Crystal record: Ba3Sr3Mn2N6 (P-6)

The starting structure is that of Ba3CrN3 (P6_3/m), with half of the Ba replaced by Sr and Cr replaced by Mn in one ordered arrangement.

Method
The geometry is from PBEsol (VASP, 520 eV cutoff) under symmetry constraints. Values from the machine-learned potential PET-OMat-S follow a separate relaxation.

Computing times, on virtual CPUs of a shared server
Method | k-points | One run
PBEsol (VASP) | 5×5×6 | 2.7 min on 12 CPUs
PET-OMat-S | n/a | under 1 s on 1 CPU
One run is the wall time to compute the 14-atom cell from scratch, at fixed geometry with those k-points, plus any analysis of its bands, orbitals and charges, which differs between methods.

The density of states is a broadened average over interpolated bands, and can be 20% or more from the value at the Fermi level itself. The formation energy's elemental references include antiferromagnetic fcc Mn. Bulk Ba3Sr3Mn2N6 was computed with parallel spins. At its relaxed geometry under PBEsol, one antiparallel start ends within 15 meV per magnetic atom, so the true order is left open. The k-mesh alone can make changes of about 3% in the density of states, so its trend here is hardly resolved.

Structure
The crystal is hexagonal (P-6). Its primitive cell in POSCAR format:
Ba3Sr3Mn2N6
1.0
-7.9122 0 0
3.9561 -6.8522 0
0 0 5.3177
N Mn Sr Ba
6 2 3 3
Direct
0.555 0.6804 0
0.8739 0.5588 0.5
0.6849 0.1261 0.5
0.3196 0.8746 0
0.1254 0.445 0
0.4412 0.3151 0.5
0.6667 0.3333 0.5
0.3333 0.6667 0
0.9198 0.6295 0
0.7097 0.0802 0
0.3705 0.2903 0
0.6457 0.7337 0.5
0.2663 0.912 0.5
0.088 0.3543 0.5

Stability
At 0 K, PET-OMat-S finds no imaginary vibration in a supercell of 28 atoms.

Properties
Property | Method and value
Formation energy (eV/atom) | PBEsol gives −0.795, PET-OMat-S gives −0.738
Spin moment per atom (μB) | PBEsol gives 0.15
Volume per atom (Å³) | PBEsol gives 20.59, PET-OMat-S gives 22.13
Bulk modulus (GPa) | PET-OMat-S gives 35
Density of states within 0.4 eV of E_F (states/eV per atom) | PBEsol gives 0.46

It has no band gap in PBEsol, and the states at the Fermi level are mainly Mn d and N p.